Relaxed structures: WMoN2

Biaxial strain was applied to WMoN2 in the (001) plane. Positive strain is tensile. Indices refer to the conventional cell of the ordered crystal (Pnnm). On the hexagonal axes of the simpler crystal in which Mo and W aren't told apart, (001) is of the type {11-20}. The atoms and the rest of the lattice relaxed, so that the only stress is the imposed one.

WMoN2 (Pnnm), -1.6% biaxial strain in the (001) plane, relaxed in PBE (VASP):
{"group": "Pnnm", "cell": {"a": 4.871, "b": 5.657, "c": 2.893}, "sites": [["Mo", "2c", 0, 0.5, 0], ["N", "4g", 0.1626, 0.7512, 0.5], ["W", "2a", 0, 0, 0]]}

WMoN2 (Pnnm), -0.8% biaxial strain in the (001) plane, relaxed in PBE (VASP):
{"group": "Pnnm", "cell": {"a": 4.91, "b": 5.703, "c": 2.874}, "sites": [["Mo", "2c", 0, 0.5, 0], ["N", "4g", 0.1647, 0.7511, 0.5], ["W", "2a", 0, 0, 0]]}

WMoN2 (Pnnm), +0.8% biaxial strain in the (001) plane, relaxed in PBE (VASP):
{"group": "Pnnm", "cell": {"a": 4.989, "b": 5.795, "c": 2.837}, "sites": [["Mo", "2c", 0, 0.5, 0], ["N", "4g", 0.1689, 0.751, 0.5], ["W", "2a", 0, 0, 0]]}

WMoN2 (Pnnm), +1.6% biaxial strain in the (001) plane, relaxed in PBE (VASP):
{"group": "Pnnm", "cell": {"a": 5.029, "b": 5.841, "c": 2.822}, "sites": [["Mo", "2c", 0, 0.5, 0], ["N", "4g", 0.1705, 0.751, 0.5], ["W", "2a", 0, 0, 0]]}

WMoN2 (Pnnm), +1.6% biaxial strain in the (001) plane, other dimensions held, relaxed in PBE (VASP):
{"group": "Pnnm", "cell": {"a": 5.029, "b": 5.841, "c": 2.855}, "sites": [["Mo", "2c", 0, 0.5, 0], ["N", "4g", 0.169, 0.7512, 0.5], ["W", "2a", 0, 0, 0]]}
